Crystal record: TiRh2Al (P4/mmm)

TiRh2Al was built from TiCo2Al (P4/mmm; itself made from TiCo3 by substitution) by replacing Co by Rh.

Method
Structure relaxed by PBE in the program VASP. Relaxed separately: the machine-learned potential MACE-MPA-0, r2SCAN (our DFT code) and RPBE (our DFT code).

Computing times, on virtual CPUs of a shared Intel Xeon (Granite Rapids) server
Method | k-points | One run
PBE (VASP) | 9×9×12 | not given
RPBE (our DFT code) | 9×9×12 | 7.1 s on 1 CPU
r2SCAN (our DFT code) | 9×9×12 | 16 s on 1 CPU
MACE-MPA-0 | n/a | under 1 s on 1 CPU
One run is the wall time to compute the 4-atom cell from scratch, at fixed geometry with those k-points, plus any analysis of its bands, orbitals and charges, which differs between methods.

The density of states is a broadened average over interpolated bands, and can be 20% or more from the value at the Fermi level itself. The Fermi velocity is from interpolated bands, which at times puts it 10 to 20% too low.

Properties
Property | PBE | MACE-MPA-0 | r2SCAN | RPBE
Formation energy (eV/atom) | −0.924 | −0.942 | n/a | −0.916
Volume per atom (Å³) | 14.30 | 14.20 | 14.01 | 14.59
Density of states at E_F (states/eV per atom) | 0.84 | n/a | 0.78 | 0.85
Highest phonon at Γ (cm⁻¹) | 301 | 289 | n/a | 293
Mean Fermi velocity (10⁵ m/s) | 2.9 | n/a | 3.1 | 2.9

It has no band gap in PBE, and the states at the Fermi level are mainly Rh d and Ti d.

Stability
At 0 K, PBE finds it unstable against strain, though RPBE finds no imaginary vibration at the zone centre.

Structure
The crystal is tetragonal (P4/mmm). Its primitive cell in POSCAR format:
TiRh2Al
1.0
4.3291 0 0
0 4.3291 0
0 0 3.053
Al Ti Rh
1 1 2
Direct
0.5 0.5 0
0 0 0
0.5 0 0.5
0 0.5 0.5